Relaxed structures: ZrSn3S8

In ZrSn3S8, one S atom in 16 (next to 3 Sn) was replaced by P, As or Se. All runs used one cell of 24 atoms, in which the atoms and the lattice relaxed.

P substituting for S (next to 3 Sn) in ZrSn3S8 (R-3m), 1 in 16, spin-polarized, relaxed in PBEsol (GPAW):
{"group": "R3m", "cell": {"a": 7.365, "c": 35.495}, "sites": [["P", "3a", 0, 0, 0.6252], ["S", "3a", 0, 0, 0.1257], ["S", "3a", 0, 0, 0.3727], ["S", "3a", 0, 0, 0.8742], ["S", "9b", 0.0039, 0.502, 0.3759], ["S", "9b", 0.0062, 0.5031, 0.8751], ["S", "9b", 0.1669, 0.3338, 0.9574], ["S", "9b", 0.1684, 0.3368, 0.4586], ["Sn", "9b", 0.1668, 0.3337, 0.8335], ["Sn", "9b", 0.1671, 0.3342, 0.3327], ["Zr", "3a", 0, 0, 0.2524], ["Zr", "3a", 0, 0, 0.7503]]}

As substituting for S (next to 3 Sn) in ZrSn3S8 (R-3m), 1 in 16, relaxed in PBEsol (GPAW):
{"group": "R3m", "cell": {"a": 7.289, "c": 36.152}, "sites": [["As", "3a", 0, 0, 0.6191], ["S", "3a", 0, 0, 0.1267], ["S", "3a", 0, 0, 0.3726], ["S", "3a", 0, 0, 0.8741], ["S", "9b", 0.0005, 0.5003, 0.3765], ["S", "9b", 0.0031, 0.5016, 0.8752], ["S", "9b", 0.1678, 0.3355, 0.9577], ["S", "9b", 0.168, 0.336, 0.4591], ["Sn", "9b", 0.001, 0.5005, 0.5001], ["Sn", "9b", 0.1689, 0.3379, 0.3338], ["Zr", "3a", 0, 0, 0.2505], ["Zr", "3a", 0, 0, 0.7499]]}

Se substituting for S (next to 3 Sn) in ZrSn3S8 (R-3m), 1 in 16, relaxed in PBEsol (GPAW):
{"group": "R3m", "cell": {"a": 7.356, "c": 35.729}, "sites": [["S", "3a", 0, 0, 0.1262], ["S", "3a", 0, 0, 0.3742], ["S", "3a", 0, 0, 0.8739], ["S", "9b", 0.0046, 0.5023, 0.3751], ["S", "9b", 0.0053, 0.5026, 0.8749], ["S", "9b", 0.1688, 0.3375, 0.4586], ["S", "9b", 0.1688, 0.3376, 0.9586], ["Se", "3a", 0, 0, 0.6219], ["Sn", "9b", 0.0015, 0.5007, 0.0003], ["Sn", "9b", 0.1667, 0.3333, 0.8334], ["Zr", "3a", 0, 0, 0.2507], ["Zr", "3a", 0, 0, 0.7502]]}
